Ba3Cd4Ge2 (C2/m)

This crystal was derived from Ba3Zn4Ge2 (C2/m) by replacing Zn by Cd.

How was it computed?
VASP relaxed the cell in r2SCAN, with PBE PAW potentials (Ge_d, Cd, Ba_sv_GW), a 520 eV cutoff, Gaussian smearing of 0.1 eV. A copy was also relaxed with PBEsol (VASP) and the machine-learned potential PET-MAD-S 1.6.

Computing times, on virtual CPUs of a shared Intel Xeon server
Method | k-points | One run
r2SCAN (VASP) | 8×8×4 | 8.2 min on 16 CPUs
PBEsol (VASP) | 8×8×4 | 3.5 min on 12 CPUs
MVS (VASP) | 8×8×4 | 6.2 min on 16 CPUs
PET-MAD-S 1.6 | n/a | under 1 s on 1 CPU
One run is the wall time to compute the 9-atom cell from scratch, at fixed geometry with those k-points, plus any analysis of its bands, orbitals and charges, which differs between methods.

A machine-learned potential finds that this structure, once disturbed, distorts and gains at least 19 meV per atom. The density of states is a broadened average over interpolated bands, and can be 20% or more from the value at the Fermi level itself.

Where are the atoms?
data_Ba3Cd4Ge2
_symmetry_space_group_name_H-M 'C2/m'
_symmetry_Int_Tables_number 12
_cell_length_a 12.585
_cell_length_b 4.805
_cell_length_c 9.686
_cell_angle_alpha 90
_cell_angle_beta 104.2
_cell_angle_gamma 90
loop_
_atom_site_label
_atom_site_fract_x
_atom_site_fract_y
_atom_site_fract_z
Cd1 0.0505 0 0.3795
Cd2 0.7209 0 0.0655
Ge1 0.608 0 0.273
Ba1 0 0 0
Ba2 0.3308 0 0.3442

What does the calculation predict?
Formation energy (eV/atom): r2SCAN gives −0.489, PBEsol gives −0.420, PET-MAD-S 1.6 gives −0.492
Volume per atom (Å³): r2SCAN gives 31.55, PBEsol gives 29.99, PET-MAD-S 1.6 gives 31.53
Bulk modulus (GPa): PET-MAD-S 1.6 gives 34
Density of states at E_F (states/eV per atom): r2SCAN gives 0.48, PBEsol gives 0.50

It has no band gap in r2SCAN, and the states at the Fermi level are mainly Cd p and Ba d.

What is known of its stability?
At 0 K, PET-MAD-S 1.6 finds no imaginary vibration in a supercell of 36 atoms.